Relaxed structures: GaAlAsSb

A uniaxial stress strained GaAlAsSb along [0001]. Positive strain is tensile. Indices refer to the conventional cell of the ordered crystal (R3m). The atoms and the rest of the lattice relaxed, so that the only stress is the imposed one.

GaAlAsSb (R3m), -2% uniaxial strain along [0001], relaxed in PBEsol (VASP):
{"group": "R3m", "cell": {"a": 4.189, "c": 20.075}, "sites": [["Al", "3a", 0, 0, 0.9939], ["As", "3a", 0, 0, 0.6261], ["Ga", "3a", 0, 0, 0.5046], ["Sb", "3a", 0, 0, 0.1254]]}

GaAlAsSb (R3m), -1% uniaxial strain along [0001], relaxed in PBEsol (VASP):
{"group": "R3m", "cell": {"a": 4.18, "c": 20.28}, "sites": [["Al", "3a", 0, 0, 0.0057], ["As", "3a", 0, 0, 0.3743], ["Ga", "3a", 0, 0, 0.4951], ["Sb", "3a", 0, 0, 0.8749]]}

GaAlAsSb (R3m), +2% uniaxial strain along [0001], relaxed in PBEsol (VASP):
{"group": "R3m", "cell": {"a": 4.155, "c": 20.894}, "sites": [["Al", "3a", 0, 0, 0.0048], ["As", "3a", 0, 0, 0.3754], ["Ga", "3a", 0, 0, 0.4943], ["Sb", "3a", 0, 0, 0.8755]]}

GaAlAsSb (R3m), +2% uniaxial strain along [0001], other dimensions held, relaxed in PBEsol (VASP):
{"group": "R3m", "cell": {"a": 4.171, "c": 20.894}, "sites": [["Al", "3a", 0, 0, 0.0049], ["As", "3a", 0, 0, 0.3753], ["Ga", "3a", 0, 0, 0.4944], ["Sb", "3a", 0, 0, 0.8754]]}
